Magnetic moments of Ba2FeO3 (C2/c)

The starting structure is that of Ba2MnO3 (Cc), with Mn replaced by Fe.

VASP relaxed the atoms and the lattice in PBE+U, with PBE PAW potentials (O, Fe_pv, Ba_sv_GW), a 520 eV cutoff, Gaussian smearing of 0.05 eV, U = 5.3 eV on Fe d and 5×5×2 k-points along the computed cell's own vectors. r2SCAN was run once at that geometry, with no U, from the same starting spins. The spins are collinear and spin–orbit coupling is left out, so no moment has an orbital part. An atom's moment is the part within a sphere round it, so the atoms' moments needn't add up to the cell's. In a test, such moments on V to Ni lay typically 0.2 to 0.4 μB from measured ordered moments. In a test, a search of spin orders like the one below ended with antiparallel spins for three in four known antiferromagnets, and with parallel ones for seven in eight ferromagnets.

Computing times, on virtual CPUs of a shared server
Method | k-points | Work | Runs | Total CPU time
PBE+U (VASP) | 5×5×2 | 1 cell of 24 atoms, relaxed | 8 | 18 h
r2SCAN (VASP) | 5×5×2 | 1 cell of 24 atoms, fixed geometry | 1 | 3.6 h
A total includes any relaxation, mostly from another method's geometry, and further runs for band edges, spin states, other properties or references, whose cells and meshes can differ.

The PBE+U formation energy is against the pure elements, each relaxed by the same method but with no U on Fe. It includes the fitted corrections of Wang et al. (2021) that the Materials Project uses: −0.687 eV for each O and −2.256 eV for each Fe. In a test on known compounds, such values lay typically 0.05 eV per atom from measured enthalpies, and over 0.18 in one case of ten. It doesn't show whether the crystal is stable against other compounds.

Net spin moment of the 24-atom cell: PBE+U gives 0.00 μB, r2SCAN gives 0.00 μB
Formation energy: PBE+U gives −2.466 eV/atom
Volume: PBE+U gives 17.98 Å³ per atom

In PBE+U the state given has antiparallel spins that cancel, and a gap at the computed k-points. Its spins started with sizes of 5 μB on Fe. The crystal was first relaxed from a start with parallel spins, and two other patterns of signs were then tried at that geometry. The lower lay 24 meV per atom of Fe below the first state, so it was relaxed in its turn and is the one given. The first had parallel spins, with a net moment of 16.00 μB for this cell. An order that wasn't tried may lie lower. The relaxation kept the symmetry of the atoms and their starting spins. Any distortions of under 0.02 Å were then averaged out. The crystal started in the space group Cc and ended in C2/c. That change may belong to this one state at 0 K, and need not be seen in a sample.

The crystal is monoclinic (C2/c). Its 24-atom cell in JSON:
{"lattice_angstrom": [[2.8916, -5.8284, -0.0399], [2.8916, 5.8284, -0.0399], [-0.9301, 0.0, 12.8184]], "species": ["O", "O", "O", "O", "O", "O", "O", "O", "O", "O", "O", "O", "Fe", "Fe", "Fe", "Fe", "Ba", "Ba", "Ba", "Ba", "Ba", "Ba", "Ba", "Ba"], "fractional": [[0.6145, 0.4195, 0.3683], [0.4195, 0.6145, 0.8683], [0.898, 0.2424, 0.0309], [0.2424, 0.898, 0.5309], [0.1561, 0.3665, 0.6522], [0.3665, 0.1561, 0.1522], [0.9081, 0.1031, 0.4361], [0.1031, 0.9081, 0.9361], [0.7469, 0.7757, 0.1522], [0.7757, 0.7469, 0.6522], [0.6246, 0.2802, 0.7735], [0.2802, 0.6246, 0.2735], [0.0369, 0.0439, 0.0664], [0.0439, 0.0369, 0.5664], [0.4787, 0.4856, 0.238], [0.4856, 0.4787, 0.738], [0.788, 0.1956, 0.2531], [0.1956, 0.788, 0.7531], [0.327, 0.7345, 0.0512], [0.7345, 0.327, 0.5512], [0.4197, 0.6297, 0.478], [0.6297, 0.4197, 0.978], [0.1029, 0.8929, 0.3264], [0.8929, 0.1029, 0.8264]]}

Spin moments in μB, in the same order of atoms:
PBE+U: −0.04 −0.04 0.03 0.03 0.00 0.00 0.04 0.04 0.00 0.00 −0.03 −0.03 3.63 3.63 −3.63 −3.63 0.00 0.00 0.00 0.00 0.00 0.00 0.00 0.00
r2SCAN: −0.08 −0.08 0.07 0.07 0.00 0.00 0.08 0.08 0.00 0.00 −0.07 −0.07 3.43 3.43 −3.43 −3.43 0.00 0.00 0.00 0.00 0.00 0.00 0.00 0.00